Relaxed structures: RbPbTlBr6

Biaxial strain was applied to RbPbTlBr6 in the (11-20) plane. Positive strain is tensile. The atoms and the rest of the lattice relaxed, so that the only stress is the imposed one.

RbPbTlBr6 (P312), relaxed in r2SCAN+rVV10 (our DFT code):
{"group": "P312", "cell": {"a": 7.547, "c": 7.011}, "sites": [["Br", "6l", 0.0257, 0.3855, 0.2656], ["Pb", "1f", "2/3", "1/3", 0.5], ["Rb", "1a", 0, 0, 0], ["Tl", "1d", "1/3", "2/3", 0.5]]}

RbPbTlBr6 (P312), relaxed in PBEsol+D3 (SIESTA) (doubtful: it relaxed to a cell whose proportions differ from the given one's by over 8%):
{"group": "P312", "cell": {"a": 7.476, "c": 6.668}, "sites": [["Br", "6l", 0.0219, 0.3994, 0.2428], ["Pb", "1f", "2/3", "1/3", 0.5], ["Rb", "1a", 0, 0, 0], ["Tl", "1d", "1/3", "2/3", 0.5]]}

RbPbTlBr6 (P312), -0.75% biaxial strain in the (11-20) plane, relaxed in r2SCAN (our DFT code):
{"group": "C2", "cell": {"a": 7.644, "b": 13.026, "c": 7.27, "beta": 90.39}, "sites": [["Br", "4c", 0.1309, 0.4877, 0.7251], ["Br", "4c", 0.1678, 0.1905, 0.724], ["Br", "4c", 0.2091, 0.8216, 0.7269], ["Pb", "2b", 0, 0.6681, 0.5], ["Rb", "2a", 0, 0.9996, 0], ["Tl", "2b", 0, 0.3329, 0.5]]}

RbPbTlBr6 (P312), -0.75% biaxial strain in the (11-20) plane, relaxed in PBEsol (our DFT code):
{"group": "C2", "cell": {"a": 7.582, "b": 12.923, "c": 7.205, "beta": 90.37}, "sites": [["Br", "4c", 0.1291, 0.4882, 0.7265], ["Br", "4c", 0.1697, 0.1913, 0.7257], ["Br", "4c", 0.2094, 0.8201, 0.7288], ["Pb", "2b", 0, 0.6681, 0.5], ["Rb", "2a", 0, 0.9996, 0], ["Tl", "2b", 0, 0.3329, 0.5]]}

RbPbTlBr6 (P312), -0.75% biaxial strain in the (11-20) plane, relaxed in r2SCAN+rVV10 (our DFT code):
{"group": "C2", "cell": {"a": 7.619, "b": 12.974, "c": 6.958, "beta": 90.47}, "sites": [["Br", "4c", 0.1278, 0.488, 0.7361], ["Br", "4c", 0.1698, 0.1917, 0.7343], ["Br", "4c", 0.2107, 0.8202, 0.7374], ["Pb", "2b", 0, 0.6681, 0.5], ["Rb", "2a", 0, 0.9994, 0], ["Tl", "2b", 0, 0.3329, 0.5]]}

RbPbTlBr6 (P312), -0.75% biaxial strain in the (11-20) plane, relaxed in PBEsol+D3 (SIESTA) (doubtful: it relaxed to a cell whose proportions differ from the given one's by over 8%):
{"group": "C2", "cell": {"a": 7.578, "b": 12.853, "c": 6.615, "beta": 91.18}, "sites": [["Br", "4c", 0.1129, 0.4903, 0.7597], ["Br", "4c", 0.1809, 0.1964, 0.7536], ["Br", "4c", 0.2182, 0.8128, 0.7585], ["Pb", "2b", 0, 0.6691, 0.5], ["Rb", "2a", 0, 0.9988, 0], ["Tl", "2b", 0, 0.3332, 0.5]]}

RbPbTlBr6 (P312), +0.75% biaxial strain in the (11-20) plane, relaxed in r2SCAN (our DFT code):
{"group": "C2", "cell": {"a": 7.512, "b": 13.223, "c": 7.381, "beta": 90.4}, "sites": [["Br", "4c", 0.1299, 0.5137, 0.2778], ["Br", "4c", 0.1626, 0.808, 0.2767], ["Br", "4c", 0.1996, 0.1781, 0.2796], ["Pb", "2b", 0, 0.3347, 0.5], ["Rb", "2a", 0, 0.9997, 0], ["Tl", "2b", 0, 0.6662, 0.5]]}

RbPbTlBr6 (P312), +0.75% biaxial strain in the (11-20) plane, relaxed in PBEsol (our DFT code):
{"group": "C2", "cell": {"a": 7.454, "b": 13.119, "c": 7.314, "beta": 90.35}, "sites": [["Br", "4c", 0.1282, 0.5131, 0.2765], ["Br", "4c", 0.1646, 0.8072, 0.2752], ["Br", "4c", 0.2001, 0.1794, 0.278], ["Pb", "2b", 0, 0.3347, 0.5], ["Rb", "2a", 0, 0.9997, 0], ["Tl", "2b", 0, 0.6663, 0.5]]}

RbPbTlBr6 (P312), +0.75% biaxial strain in the (11-20) plane, relaxed in r2SCAN+rVV10 (our DFT code):
{"group": "C2", "cell": {"a": 7.473, "b": 13.17, "c": 7.064, "beta": 90.48}, "sites": [["Br", "4c", 0.1267, 0.5136, 0.2671], ["Br", "4c", 0.1642, 0.8063, 0.2655], ["Br", "4c", 0.2003, 0.1799, 0.2687], ["Pb", "2b", 0, 0.3348, 0.5], ["Rb", "2a", 0, 0.9994, 0], ["Tl", "2b", 0, 0.6663, 0.5]]}

RbPbTlBr6 (P312), +0.75% biaxial strain in the (11-20) plane, relaxed in PBEsol+D3 (SIESTA) (doubtful: it relaxed to a cell whose proportions differ from the given one's by over 8%):
{"group": "C2", "cell": {"a": 7.376, "b": 13.048, "c": 6.716, "beta": 91.01}, "sites": [["Br", "4c", 0.1099, 0.512, 0.2448], ["Br", "4c", 0.175, 0.7975, 0.2398], ["Br", "4c", 0.2033, 0.1899, 0.2444], ["Pb", "2b", 0, 0.3357, 0.5], ["Rb", "2a", 0, 0.9989, 0], ["Tl", "2b", 0, 0.6666, 0.5]]}

RbPbTlBr6 (P312), +1.5% biaxial strain in the (11-20) plane, relaxed in r2SCAN (our DFT code):
{"group": "C2", "cell": {"a": 7.446, "b": 13.322, "c": 7.436, "beta": 90.81}, "sites": [["Br", "4c", 0.1293, 0.5142, 0.2792], ["Br", "4c", 0.1599, 0.8073, 0.2771], ["Br", "4c", 0.1949, 0.1779, 0.2827], ["Pb", "2b", 0, 0.3359, 0.5], ["Rb", "2a", 0, 0.9994, 0], ["Tl", "2b", 0, 0.6658, 0.5]]}

RbPbTlBr6 (P312), +1.5% biaxial strain in the (11-20) plane, relaxed in PBEsol (our DFT code):
{"group": "C2", "cell": {"a": 7.39, "b": 13.216, "c": 7.368, "beta": 90.69}, "sites": [["Br", "4c", 0.128, 0.5137, 0.2783], ["Br", "4c", 0.1622, 0.8065, 0.2756], ["Br", "4c", 0.1956, 0.1792, 0.2811], ["Pb", "2b", 0, 0.3359, 0.5], ["Rb", "2a", 0, 0.9994, 0], ["Tl", "2b", 0, 0.6659, 0.5]]}

RbPbTlBr6 (P312), +1.5% biaxial strain in the (11-20) plane, relaxed in r2SCAN+rVV10 (our DFT code):
{"group": "C2", "cell": {"a": 7.398, "b": 13.268, "c": 7.117, "beta": 90.97}, "sites": [["Br", "4c", 0.126, 0.5143, 0.2685], ["Br", "4c", 0.1611, 0.8055, 0.2656], ["Br", "4c", 0.1949, 0.1798, 0.2719], ["Pb", "2b", 0, 0.3363, 0.5], ["Rb", "2a", 0, 0.9989, 0], ["Tl", "2b", 0, 0.6658, 0.5]]}

RbPbTlBr6 (P312), +1.5% biaxial strain in the (11-20) plane, relaxed in PBEsol+D3 (SIESTA) (doubtful: it relaxed to a cell whose proportions differ from the given one's by over 8%):
{"group": "C2", "cell": {"a": 7.281, "b": 13.145, "c": 6.767, "beta": 91.93}, "sites": [["Br", "4c", 0.1081, 0.513, 0.2466], ["Br", "4c", 0.1723, 0.7953, 0.2374], ["Br", "4c", 0.1962, 0.1907, 0.2461], ["Pb", "2b", 0, 0.3377, 0.5], ["Rb", "2a", 0, 0.9979, 0], ["Tl", "2b", 0, 0.6666, 0.5]]}

RbPbTlBr6 (P312), +1.5% biaxial strain in the (11-20) plane, other dimensions held, relaxed in r2SCAN (our DFT code):
{"group": "C2", "cell": {"a": 7.578, "b": 13.322, "c": 7.436, "beta": 90.0}, "sites": [["Br", "4c", 0.1299, 0.5137, 0.2806], ["Br", "4c", 0.1642, 0.8078, 0.2798], ["Br", "4c", 0.2016, 0.1782, 0.2825], ["Pb", "2b", 0, 0.3343, 0.5], ["Rb", "2a", 0, 0.9998, 0], ["Tl", "2b", 0, 0.6664, 0.5]]}

RbPbTlBr6 (P312), +1.5% biaxial strain in the (11-20) plane, other dimensions held, relaxed in PBEsol (our DFT code):
{"group": "C2", "cell": {"a": 7.518, "b": 13.216, "c": 7.368, "beta": 90.0}, "sites": [["Br", "4c", 0.128, 0.5132, 0.2794], ["Br", "4c", 0.1659, 0.8071, 0.2785], ["Br", "4c", 0.2018, 0.1794, 0.2812], ["Pb", "2b", 0, 0.3344, 0.5], ["Rb", "2a", 0, 0.9998, 0], ["Tl", "2b", 0, 0.6664, 0.5]]}

RbPbTlBr6 (P312), +1.5% biaxial strain in the (11-20) plane, other dimensions held, relaxed in r2SCAN+rVV10 (our DFT code):
{"group": "C2", "cell": {"a": 7.547, "b": 13.268, "c": 7.116, "beta": 90.0}, "sites": [["Br", "4c", 0.1267, 0.5136, 0.2699], ["Br", "4c", 0.1656, 0.8066, 0.2692], ["Br", "4c", 0.2025, 0.1796, 0.2721], ["Pb", "2b", 0, 0.3343, 0.5], ["Rb", "2a", 0, 0.9996, 0], ["Tl", "2b", 0, 0.6665, 0.5]]}

RbPbTlBr6 (P312), +1.5% biaxial strain in the (11-20) plane, other dimensions held, relaxed in PBEsol+D3 (SIESTA) (doubtful: it relaxed to a cell whose proportions differ from the given one's by over 8%):
{"group": "C2", "cell": {"a": 7.477, "b": 13.145, "c": 6.765, "beta": 90.0}, "sites": [["Br", "4c", 0.1083, 0.5119, 0.2458], ["Br", "4c", 0.1782, 0.7983, 0.2445], ["Br", "4c", 0.2083, 0.1894, 0.2481], ["Pb", "2b", 0, 0.3348, 0.5], ["Rb", "2a", 0, 0.9994, 0], ["Tl", "2b", 0, 0.6667, 0.5]]}
